K4Fe2O5 (P21/c)

The starting structure is Materials Project mp-553960.

VASP relaxed the atoms and the lattice in PBE+U, with PBE PAW potentials (O, K_sv, Fe_pv), a 520 eV cutoff, Gaussian smearing of 0.05 eV, U = 5.3 eV on Fe d and 4×4×2 k-points along the computed cell's own vectors. r2SCAN was run once at that geometry, with no U, from the same starting spins. The spins are collinear and spin–orbit coupling is left out, so no moment has an orbital part. An atom's moment is the part within a sphere round it, so the atoms' moments needn't add up to the cell's. In a test, such moments on V to Ni lay typically 0.2 to 0.4 μB from measured ordered moments. In a test, a search of spin orders like the one below ended with antiparallel spins for three in four known antiferromagnets, and with parallel ones for seven in eight ferromagnets.

Computing times, on virtual CPUs of a shared Intel Xeon server
Method | k-points | Work | Runs | Total CPU time
PBE+U (VASP) | 4×4×2 | 1 cell of 22 atoms, relaxed | 6 | 3.6 h
r2SCAN (VASP) | 4×4×2 | 1 cell of 22 atoms, fixed geometry | 1 | 61 min
A total includes any relaxation, mostly from another method's geometry, and further runs for band edges, spin states, other properties or references, whose cells and meshes can differ.

The PBE+U formation energy is against the pure elements, each relaxed by the same method but with no U on Fe. It includes the fitted corrections of Wang et al. (2021) that the Materials Project uses: −0.687 eV for each O and −2.256 eV for each Fe. In a test on known compounds, such values lay typically 0.05 eV per atom from measured enthalpies, and over 0.18 in one case of ten. It doesn't show whether the crystal is stable against other compounds.

The crystal is monoclinic (P21/c). Its 22-atom cell in POSCAR format:
K4Fe2O5
1.0
6.5332 0 0.0727
0 6.0129 0
-2.3914 0 9.7972
O K Fe
10 8 4
Direct
0.5958 0.645 0.2292
0.4042 0.355 0.7708
0.1386 0.7677 0.0987
0.5958 0.855 0.7292
0.8614 0.2677 0.4013
0.5 0 0
0.8614 0.2323 0.9013
0.4042 0.145 0.2708
0.5 0.5 0.5
0.1386 0.7323 0.5987
0.2654 0.3792 0.0162
0.0987 0.5898 0.3388
0.7346 0.6208 0.9838
0.0987 0.9102 0.8388
0.9013 0.4102 0.6612
0.7346 0.8792 0.4838
0.2654 0.1208 0.5162
0.9013 0.0898 0.1612
0.4066 0.6134 0.6553
0.4066 0.8866 0.1553
0.5934 0.1134 0.8447
0.5934 0.3866 0.3447

Spin moments in μB, in the same order of atoms:
PBE+U: 0.00 0.00 0.20 0.00 −0.20 0.00 −0.20 0.00 0.00 0.20 0.00 0.00 0.00 0.00 0.00 0.00 0.00 0.00 4.11 4.11 −4.11 −4.11
r2SCAN: 0.00 0.00 0.26 0.00 −0.26 0.00 −0.26 0.00 0.00 0.26 0.00 0.00 0.00 0.00 0.00 0.00 0.00 0.00 3.84 3.84 −3.84 −3.84

Net spin moment of the 22-atom cell: PBE+U gives 0.00 μB, r2SCAN gives 0.00 μB
Formation energy: PBE+U gives −1.729 eV/atom
Volume: PBE+U gives 17.54 Å³ per atom

In PBE+U the state given has antiparallel spins that cancel, and a gap at the computed k-points. Its spins started with sizes of 5 μB on Fe. The crystal was first relaxed from a start with parallel spins, and two other patterns of signs were then tried at that geometry. The lower lay 156 meV per atom of Fe below the first state, so it was relaxed in its turn and is the one given. The first had parallel spins, with a net moment of 20.00 μB for this cell. An order that wasn't tried may lie lower. The relaxation kept the symmetry of the atoms and their starting spins. Any distortions of under 0.02 Å were then averaged out.